Hexagonal Hf6AgSb2 from first principles

The starting structure is a calculated one from the Alexandria database (agm002247571).

We optimised the atoms and lattice with plane-wave r2SCAN in our DFT code, keeping the symmetry. We then ran the hybrid HSE06 (our DFT code) on the result. For comparison we relaxed it with PBEsol (our DFT code) and the machine-learned potential SevenNet-l3i5.

Computing times, on virtual CPUs of a shared AMD EPYC server
Method | k-points | One run
r2SCAN (our DFT code) | 5×5×8 | 84 s on 1 CPU
r2SCAN (VASP) | 5×5×8 | not given
PBEsol (our DFT code) | 5×5×8 | 57 s on 1 CPU
HSE06 (our DFT code) | 5×5×8 | 74 s on 8 CPUs
HSE12s (our DFT code) | 5×5×8 | 88 s on 8 CPUs
SevenNet-l3i5 | n/a | under 1 s on 1 CPU
One run is the wall time to compute the 9-atom cell from scratch, at fixed geometry with those k-points, plus any analysis of its bands, orbitals and charges, which differs between methods.

HSE06 tends to make a metal's bands too wide and its moments too large, so a GGA is often nearer to measurement. The density of states is a broadened average over interpolated bands, and can be 20% or more from the value at the Fermi level itself.

Hexagonal, P-62m (No. 189), with a = 7.727 Å, c = 3.731 Å
Ag 1a (0, 0, 0)
Sb 2d (1/3, 2/3, 1/2)
Hf 3f (0, 0.4045, 0), 3g (0, 0.7458, 1/2)

Formation energy (eV/atom): r2SCAN gives −0.345, PBEsol gives −0.345, SevenNet-l3i5 gives −0.294
Volume per atom (Å³): r2SCAN gives 21.44, PBEsol gives 20.93, SevenNet-l3i5 gives 21.80
Bulk modulus (GPa): PBEsol gives 131, SevenNet-l3i5 gives 116
Density of states at E_F (states/eV per atom): r2SCAN gives 0.58, HSE06 gives 0.48, PBEsol gives 0.63
Shear modulus (GPa): PBEsol gives 62, SevenNet-l3i5 gives 26
Debye temperature from elasticity (K): PBEsol gives 268, SevenNet-l3i5 gives 178
Highest phonon at Γ (cm⁻¹): PBEsol gives 199, SevenNet-l3i5 gives 171

It has no band gap in r2SCAN, and the states at the Fermi level are mainly Hf d. It has none in HSE06 or HSE12s either.

At 0 K, PBEsol finds no imaginary vibration at the zone centre.